Cd2AsBr (P-6m2)

This crystal was built from Cd2AsI (P-6m2; itself made from MnTe by substitution) by replacing I by Br.

Method
VASP relaxed the cell in r2SCAN, with PBE PAW potentials (As, Br, Cd), a 450 eV cutoff, Gaussian smearing of 0.1 eV. That geometry also served for rev-vdW-DF2 (VASP). A copy was also relaxed with PBEsol (Quantum ESPRESSO) and the machine-learned potential PET-OMat-S.

Computing times, on virtual CPUs of a shared server
Method | k-points | One run
r2SCAN (VASP) | 10×10×5 | not given
r2SCAN (GPAW) | 10×10×5 | 2.3 min on 2 CPUs
PBEsol (Quantum ESPRESSO) | 10×10×5 | not given
rev-vdW-DF2 (VASP) | 10×10×5 | not given
revTPSS (VASP) | 10×10×5 | not given
PET-OMat-S | n/a | under 1 s on 1 CPU
One run is the wall time to compute the 4-atom cell from scratch, at fixed geometry with those k-points, plus any analysis of its bands, orbitals and charges, which differs between methods.

A machine-learned potential finds that this structure, once disturbed, distorts and gains at least 94 meV per atom. The density of states is a broadened average over interpolated bands, and can be 20% or more from the value at the Fermi level itself. The formation energy's elemental references include the Br2 molecule. The Fermi velocity is from interpolated bands, which at times puts it 10 to 20% too low.

Structure
The crystal is hexagonal (P-6m2). Its primitive cell in fractional coordinates:
a, b, c = 4.103, 4.103, 6.982 Å; α, β, γ = 90°, 90°, 120°
As 0.3333 0.6667 0.5
Cd 0.6667 0.3333 0.7074
Cd 0.6667 0.3333 0.2926
Br 0 0 0

Stability
At 0 K, PET-OMat-S finds a vibration that is very soft or unstable.

Properties
Formation energy (eV/atom): r2SCAN gives −0.367, PBEsol gives −0.231, PET-OMat-S gives −0.270
Volume per atom (Å³): r2SCAN gives 25.44, PBEsol gives 24.59, PET-OMat-S gives 26.29
Density of states at E_F (states/eV per atom): r2SCAN gives 0.18, PBEsol gives 0.28, rev-vdW-DF2 gives 0.26
Mean Fermi velocity (10⁵ m/s): r2SCAN gives 4.1, PBEsol gives 4.6, rev-vdW-DF2 gives 4.3

It has no band gap in r2SCAN, and the states at the Fermi level are mainly As p and Cd s.